Relaxed structures: ZrCoBi

The amount of Fe in ZrCoBi was varied, by putting it in place of one Co atom in cells of 48, 24 and 12 atoms. In each cell the atoms and the lattice relaxed.

Fe substituting for Co in ZrCoBi (F-43m), 6.25% Fe, spin-polarized, relaxed in PBEsol (VASP):
{"group": "I-43m", "cell": {"a": 12.285}, "sites": [["Bi", "8c", 0.1246, 0.1246, 0.1246], ["Bi", "24g", 0.1247, 0.1247, 0.6253], ["Co", "6b", 0, 0, 0.5], ["Co", "24g", 0.0005, 0.2505, 0.2505], ["Fe", "2a", 0, 0, 0], ["Zr", "8c", 0.1246, 0.1246, 0.8754], ["Zr", "24g", 0.1251, 0.3747, 0.6253]]}

Fe substituting for Co in ZrCoBi (F-43m), 12.5% Fe, spin-polarized, relaxed in PBEsol (VASP):
{"group": "F-43m", "cell": {"a": 12.293}, "sites": [["Bi", "16e", 0.1256, 0.1256, 0.3744], ["Bi", "16e", 0.1259, 0.1259, 0.8741], ["Co", "4c", 0.25, 0.25, 0.25], ["Co", "24f", 0, 0, 0.2499], ["Fe", "4d", 0.25, 0.25, 0.75], ["Zr", "16e", 0.1242, 0.1242, 0.1242], ["Zr", "16e", 0.1243, 0.1243, 0.6243]]}

Fe substituting for Co in ZrCoBi (F-43m), 25% Fe, spin-polarized, relaxed in PBEsol (VASP):
{"group": "P-43m", "cell": {"a": 6.157}, "sites": [["Bi", "4e", 0.2531, 0.2531, 0.2531], ["Co", "3d", 0, 0, 0.5], ["Fe", "1b", 0.5, 0.5, 0.5], ["Zr", "4e", 0.2459, 0.2459, 0.7541]]}

Fe substituting for Co in ZrCoBi (F-43m), 25% Fe, spin-polarized, relaxed in PBE (GPAW):
{"group": "P-43m", "cell": {"a": 6.236}, "sites": [["Bi", "4e", 0.2531, 0.2531, 0.2531], ["Co", "3d", 0, 0, 0.5], ["Fe", "1b", 0.5, 0.5, 0.5], ["Zr", "4e", 0.2455, 0.2455, 0.7545]]}

Fe substituting for Co in ZrCoBi (F-43m), 25% Fe, spin-polarized, relaxed in r2SCAN (VASP):
{"group": "P-43m", "cell": {"a": 6.216}, "sites": [["Bi", "4e", 0.253, 0.253, 0.253], ["Co", "3d", 0, 0, 0.5], ["Fe", "1b", 0.5, 0.5, 0.5], ["Zr", "4e", 0.2445, 0.2445, 0.7555]]}
